Relaxed structures: BeCd4SSe4

In BeCd4SSe4, every Cd atom was replaced by Mg or Zn. Each began in the structure of BeCd4SSe4, and the atoms and the lattice relaxed within its symmetry.

BeCd4SSe4 (R3m), relaxed in r2SCAN+D4+SOC:
{"group": "R3m", "cell": {"a": 4.134, "c": 51.599}, "sites": [["Be", "3a", 0, 0, 0.7997], ["Cd", "3a", 0, 0, 0.0044], ["Cd", "3a", 0, 0, 0.1956], ["Cd", "3a", 0, 0, 0.4035], ["Cd", "3a", 0, 0, 0.6], ["S", "3a", 0, 0, 0.053], ["Se", "3a", 0, 0, 0.2462], ["Se", "3a", 0, 0, 0.4546], ["Se", "3a", 0, 0, 0.6506], ["Se", "3a", 0, 0, 0.8422]]}

BeMg4SSe4 (R3m), relaxed in PBEsol:
{"group": "R3m", "cell": {"a": 4.027, "c": 50.172}, "sites": [["Be", "3a", 0, 0, 0.7995], ["Mg", "3a", 0, 0, 0.0041], ["Mg", "3a", 0, 0, 0.1961], ["Mg", "3a", 0, 0, 0.4022], ["Mg", "3a", 0, 0, 0.6002], ["S", "3a", 0, 0, 0.0527], ["Se", "3a", 0, 0, 0.2471], ["Se", "3a", 0, 0, 0.4535], ["Se", "3a", 0, 0, 0.6511], ["Se", "3a", 0, 0, 0.8435]]}

BeMg4SSe4 (R3m), relaxed in r2SCAN+D4+SOC:
{"group": "R3m", "cell": {"a": 4.031, "c": 50.035}, "sites": [["Be", "3a", 0, 0, 0.7997], ["Mg", "3a", 0, 0, 0.0039], ["Mg", "3a", 0, 0, 0.1963], ["Mg", "3a", 0, 0, 0.4019], ["Mg", "3a", 0, 0, 0.6001], ["S", "3a", 0, 0, 0.0525], ["Se", "3a", 0, 0, 0.2473], ["Se", "3a", 0, 0, 0.4533], ["Se", "3a", 0, 0, 0.6511], ["Se", "3a", 0, 0, 0.8439]]}

BeMg4SSe4 (R3m), relaxed in HSE06:
{"group": "R3m", "cell": {"a": 4.044, "c": 50.212}, "sites": [["Be", "3a", 0, 0, 0.2003], ["Mg", "3a", 0, 0, 0.3999], ["Mg", "3a", 0, 0, 0.598], ["Mg", "3a", 0, 0, 0.8038], ["Mg", "3a", 0, 0, 0.996], ["S", "3a", 0, 0, 0.9474], ["Se", "3a", 0, 0, 0.1562], ["Se", "3a", 0, 0, 0.3489], ["Se", "3a", 0, 0, 0.5466], ["Se", "3a", 0, 0, 0.7528]]}

BeZn4SSe4 (R3m), relaxed in PBEsol:
{"group": "R3m", "cell": {"a": 3.875, "c": 47.584}, "sites": [["Be", "3a", 0, 0, 0.201], ["S", "3a", 0, 0, 0.948], ["Se", "3a", 0, 0, 0.1545], ["Se", "3a", 0, 0, 0.3487], ["Se", "3a", 0, 0, 0.548], ["Se", "3a", 0, 0, 0.7516], ["Zn", "3a", 0, 0, 0.3996], ["Zn", "3a", 0, 0, 0.5994], ["Zn", "3a", 0, 0, 0.8026], ["Zn", "3a", 0, 0, 0.9966]]}

BeZn4SSe4 (R3m), relaxed in r2SCAN+D4+SOC:
{"group": "R3m", "cell": {"a": 3.883, "c": 47.696}, "sites": [["Be", "3a", 0, 0, 0.7991], ["S", "3a", 0, 0, 0.0519], ["Se", "3a", 0, 0, 0.2484], ["Se", "3a", 0, 0, 0.4519], ["Se", "3a", 0, 0, 0.6513], ["Se", "3a", 0, 0, 0.8456], ["Zn", "3a", 0, 0, 0.0033], ["Zn", "3a", 0, 0, 0.1975], ["Zn", "3a", 0, 0, 0.4006], ["Zn", "3a", 0, 0, 0.6003]]}

BeZn4SSe4 (R3m), relaxed in HSE06:
{"group": "R3m", "cell": {"a": 3.915, "c": 48.109}, "sites": [["Be", "3a", 0, 0, 0.7993], ["S", "3a", 0, 0, 0.052], ["Se", "3a", 0, 0, 0.2483], ["Se", "3a", 0, 0, 0.4522], ["Se", "3a", 0, 0, 0.6512], ["Se", "3a", 0, 0, 0.8454], ["Zn", "3a", 0, 0, 0.0033], ["Zn", "3a", 0, 0, 0.1973], ["Zn", "3a", 0, 0, 0.4009], ["Zn", "3a", 0, 0, 0.6002]]}

BeZn4SSe4 (R3m), held on the lattice of BeCd4SSe4, relaxed in r2SCAN:
{"group": "R3m", "cell": {"a": 4.154, "c": 51.743}, "sites": [["Be", "3a", 0, 0, 0.1999], ["S", "3a", 0, 0, 0.9487], ["Se", "3a", 0, 0, 0.1539], ["Se", "3a", 0, 0, 0.3486], ["Se", "3a", 0, 0, 0.5481], ["Se", "3a", 0, 0, 0.7513], ["Zn", "3a", 0, 0, 0.4], ["Zn", "3a", 0, 0, 0.5996], ["Zn", "3a", 0, 0, 0.8027], ["Zn", "3a", 0, 0, 0.9971]]}

BeZn4SSe4 (R3m), held on the lattice of BeCd4SSe4, relaxed in PBEsol:
{"group": "R3m", "cell": {"a": 4.12, "c": 51.272}, "sites": [["Be", "3a", 0, 0, 0.8], ["S", "3a", 0, 0, 0.0514], ["Se", "3a", 0, 0, 0.2486], ["Se", "3a", 0, 0, 0.4519], ["Se", "3a", 0, 0, 0.6514], ["Se", "3a", 0, 0, 0.846], ["Zn", "3a", 0, 0, 0.003], ["Zn", "3a", 0, 0, 0.1973], ["Zn", "3a", 0, 0, 0.4004], ["Zn", "3a", 0, 0, 0.6001]]}

BeZn4SSe4 (R3m), held on the lattice of BeCd4SSe4, relaxed in r2SCAN+D4+SOC:
{"group": "R3m", "cell": {"a": 4.134, "c": 51.599}, "sites": [["Be", "3a", 0, 0, 0.8], ["S", "3a", 0, 0, 0.0513], ["Se", "3a", 0, 0, 0.2486], ["Se", "3a", 0, 0, 0.4518], ["Se", "3a", 0, 0, 0.6514], ["Se", "3a", 0, 0, 0.846], ["Zn", "3a", 0, 0, 0.0029], ["Zn", "3a", 0, 0, 0.1973], ["Zn", "3a", 0, 0, 0.4004], ["Zn", "3a", 0, 0, 0.6001]]}

BeZn4SSe4 (R3m), held on the lattice of BeCd4SSe4, relaxed in HSE06:
{"group": "R3m", "cell": {"a": 4.161, "c": 51.716}, "sites": [["Be", "3a", 0, 0, 0.8002], ["S", "3a", 0, 0, 0.0515], ["Se", "3a", 0, 0, 0.2484], ["Se", "3a", 0, 0, 0.4522], ["Se", "3a", 0, 0, 0.6514], ["Se", "3a", 0, 0, 0.8457], ["Zn", "3a", 0, 0, 0.003], ["Zn", "3a", 0, 0, 0.1969], ["Zn", "3a", 0, 0, 0.4007], ["Zn", "3a", 0, 0, 0.5999]]}
